CoNiAu2Sn8 (I4/mmm)

CoNiAu2Sn8 was derived from CoCuSn4 (P4/mmm) by replacing Cu by Au, then replacing 50% of the Co by Ni in an ordered pattern.

How was it computed?
Structure relaxed by r2SCAN in a DFT program. Relaxed separately: the hybrid HSE06, PBEsol and the machine-learned potential MACE-MPA-0.

Computing times, on virtual CPUs of a shared AMD EPYC server
Method | k-points | One run
r2SCAN | 5×5×5 | 91 s on 1 CPU
PBEsol | 5×5×5 | 41 s on 1 CPU
r2SCAN+rVV10 | 5×5×5 | 46 s on 1 CPU
HSE06 | 5×5×5 | 66 s on 8 CPUs
MACE-MPA-0 | n/a | under 1 s on 1 CPU
One run is the wall time to compute the 12-atom cell from scratch, at fixed geometry with those k-points, plus any analysis of its bands, orbitals and charges, which differs between methods.

The properties listed below are for a state with no moment on Co or Ni. HSE06 tends to make a metal's bands too wide and its moments too large, so a GGA is often nearer to measurement. The density of states is a broadened average over interpolated bands, and can be 20% or more from the value at the Fermi level itself.

Where are the atoms?
{"space_group": "I4/mmm (No. 139)", "abc_angstrom": [6.379, 6.379, 13.266], "angles": [90, 90, 90], "sites": [["Ni", "2a", 0, 0, 0], ["Co", "2b", 0, 0, 0.5], ["Au", "4d", 0, 0.5, 0.25], ["Sn", "16m", 0.2513, 0.2513, 0.1153]]}

What does the calculation predict?
Formation energy (eV/atom): r2SCAN gives −0.021, HSE06 gives −0.016, PBEsol gives −0.151, MACE-MPA-0 gives −0.116
Volume per atom (Å³): r2SCAN gives 22.49, HSE06 gives 22.40, PBEsol gives 22.13, MACE-MPA-0 gives 23.36
Bulk modulus (GPa): HSE06 gives 81, PBEsol gives 85, MACE-MPA-0 gives 76
Density of states within 0.4 eV of E_F (states/eV per atom): r2SCAN gives 0.46, HSE06 gives 0.41, PBEsol gives 0.49

It has no band gap in r2SCAN. It has none in HSE06 either.

What is known of its stability?
At 0 K, r2SCAN finds no imaginary vibration at the zone centre.